Crystal record: Sc3Co13B2 (P6/mmm)

The starting structure is that of Er3Ni13B2 (Cmmm), with Ni replaced by Co, and Er replaced by Sc.

VASP relaxed the atoms and the lattice in PBE, with PBE PAW potentials (B, Sc_sv, Co), a 520 eV cutoff, Gaussian smearing of 0.1 eV and 6×6×3 k-points along the computed cell's own vectors. The spins are collinear and spin–orbit coupling is left out, so no moment has an orbital part. An atom's moment is the part within a sphere round it, so the atoms' moments needn't add up to the cell's. In a test, such moments on V to Ni lay typically 0.2 to 0.4 μB from measured ordered moments. In a test, a search of spin orders like the one below ended with antiparallel spins for three in four known antiferromagnets, and with parallel ones for seven in eight ferromagnets.

Computing times, on virtual CPUs of a shared Intel Xeon server
Method | k-points | Work | Runs | Total CPU time
PBE (VASP) | 6×6×3 | 1 cell of 18 atoms, relaxed | 4 | 2.4 h
A total includes any relaxation, mostly from another method's geometry, and further runs for band edges, spin states, other properties or references, whose cells and meshes can differ.

The PBE formation energy is against the pure elements, each relaxed by the same method, and has no fitted corrections. In a test on known compounds, such values lay typically 0.05 eV per atom from measured enthalpies, and over 0.18 in one case of ten. It doesn't show whether the crystal is stable against other compounds.

The crystal is hexagonal (P6/mmm). Its 18-atom cell in fractional coordinates:
a, b, c = 4.824, 4.824, 10.804 Å; α, β, γ = 90°, 90°, 120°
B 0.1667 0.8333 0
B 0.8333 0.1667 0
Sc 0.5 0.5 0
Sc 0.5 0.5 0.6851
Sc 0.5 0.5 0.3149
Co 0 0 0.5
Co 0 0.5 0.5
Co 0.5 0 0.5
Co 0.1667 0.8333 0.6816
Co 0.8333 0.1667 0.6816
Co 0.8333 0.1667 0.3184
Co 0.1667 0.8333 0.3184
Co 0 0 0.864
Co 0 0.5 0.864
Co 0.5 0 0.864
Co 0 0 0.136
Co 0 0.5 0.136
Co 0.5 0 0.136

Spin moments in μB, in the same order of atoms:
PBE: −0.04 −0.04 −0.19 −0.25 −0.25 1.61 1.61 1.61 1.52 1.52 1.52 1.52 0.77 0.77 0.77 0.77 0.77 0.77

Net spin moment of the 18-atom cell: PBE gives 14.24 μB
Formation energy: PBE gives −0.236 eV/atom
Volume: PBE gives 12.09 Å³ per atom

In PBE the state given has parallel spins, and no gap or one of under 0.1 eV. Its spins started with sizes of 2.5 μB on Co. The crystal was first relaxed from a start with parallel spins, and two other patterns of signs were then tried at that geometry. The first state is the one given. The nearest other had antiparallel spins that don't cancel, with a net moment of 0.10 μB for this cell, and lay 86 meV per atom of Co above it. An order that wasn't tried may lie lower. The relaxation kept the symmetry of the atoms and their starting spins. Any distortions of under 0.02 Å were then averaged out. The crystal started in the space group Cmmm and ended in P6/mmm.